Relaxed structures: LiVF5

In LiVF5, the spins of the V atoms were started parallel, alternating in sign from one plane of V to the next, or absent. Indices refer to the conventional cell of the ordered crystal (C2/c). The atoms, the lattice and the sizes of the moments relaxed in each state.

LiVF5 (C2/c), spins ferromagnetic, relaxed in PBEsol (VASP) (doubtful):
{"group": "C2/c", "cell": {"a": 8.15, "b": 6.563, "c": 7.443, "beta": 117.73}, "sites": [["F", "4e", 0, 0.0584, 0.25], ["F", "8f", 0.0223, 0.2715, 0.9633], ["F", "8f", 0.2496, 0.028, 0.632], ["Li", "4e", 0, 0.4496, 0.75], ["V", "4a", 0, 0, 0]]}

LiVF5 (C2/c), spins ferromagnetic, relaxed in PBE (SIESTA):
{"group": "C2/c", "cell": {"a": 8.291, "b": 6.503, "c": 7.545, "beta": 117.28}, "sites": [["F", "4e", 0, 0.0604, 0.25], ["F", "8f", 0.0264, 0.2776, 0.9681], ["F", "8f", 0.2445, 0.0365, 0.6295], ["Li", "4e", 0, 0.4619, 0.75], ["V", "4a", 0, 0, 0]]}

LiVF5 (C2/c), no spin, relaxed in PBEsol (VASP) (doubtful):
{"group": "C2/c", "cell": {"a": 8.146, "b": 6.572, "c": 7.425, "beta": 117.7}, "sites": [["F", "4e", 0, 0.0522, 0.25], ["F", "8f", 0.0219, 0.2717, 0.9659], ["F", "8f", 0.2499, 0.4731, 0.3683], ["Li", "4e", 0, 0.4477, 0.75], ["V", "4a", 0, 0, 0]]}

LiVF5 (C2/c), no spin, relaxed in PBE (CP2K):
{"group": "C2/c", "cell": {"a": 8.345, "b": 6.602, "c": 7.543, "beta": 117.36}, "sites": [["F", "4e", 0, 0.0475, 0.25], ["F", "8f", 0.0152, 0.2756, 0.9686], ["F", "8f", 0.2455, 0.0194, 0.6273], ["Li", "4e", 0, 0.4524, 0.75], ["V", "4a", 0, 0, 0]]}
